In2Al2P3Sb (Cmm2)

This crystal was built from In2Ga2P3Sb (Cmm2; itself made from InP by substitution) by replacing Ga by Al.

VASP relaxed the cell in PBEsol, with PBE PAW potentials (Al, P, In_d, Sb), a 520 eV cutoff, Gaussian smearing of 0.1 eV. That geometry also served for mBJ (VASP). A copy was also relaxed with the machine-learned potential PET-OMAD-S.

Computing times, on virtual CPUs of a shared server
Method | k-points | One run
PBEsol (VASP) | 7×7×7 | 4.1 min on 1 CPU
mBJ (VASP) | 7×7×7 | 3.9 min on 2 CPUs
PET-OMAD-S | n/a | under 1 s on 1 CPU
One run is the wall time to compute the 8-atom cell from scratch, at fixed geometry with those k-points, plus any analysis of its bands, orbitals and charges, which differs between methods.

The formation energy's elemental references include orthorhombic P.

data_In2Al2P3Sb
_symmetry_space_group_name_H-M 'Cmm2'
_symmetry_Int_Tables_number 35
_cell_length_a 8.204
_cell_length_b 8.292
_cell_length_c 5.834
_cell_angle_alpha 90
_cell_angle_beta 90
_cell_angle_gamma 90
loop_
_atom_site_label
_atom_site_fract_x
_atom_site_fract_y
_atom_site_fract_z
P1 0.25 0.25 0.2295
P2 0 0.5 0.7696
Al1 0 0.2659 0.0121
In1 0.2594 0 0.4863
Sb1 0 0 0.7746

Al has 3 P at 2.40 to 2.41 and 1 Sb at 2.60 Å; In has 3 P at 2.56 to 2.57 and 1 Sb at 2.71 Å.

At 0 K, PET-OMAD-S finds no imaginary vibration in a supercell of 64 atoms.

Band gap (eV): PBEsol gives 0.36, mBJ gives 1.05
Formation energy (eV/atom): PBEsol gives −0.258, PET-OMAD-S gives −0.262
Volume per atom (Å³): PBEsol gives 24.80, PET-OMAD-S gives 24.76
Bulk modulus (GPa): PET-OMAD-S gives 65
Harmonic-mean electron mass (m_e): PBEsol gives 0.138
Harmonic-mean hole mass (m_e): PBEsol gives 0.17

In PBEsol the gap is direct; the valence edge is mainly P p and Sb p. The tight-binding model GFN1-xTB has no result, as it failed a test of convergence.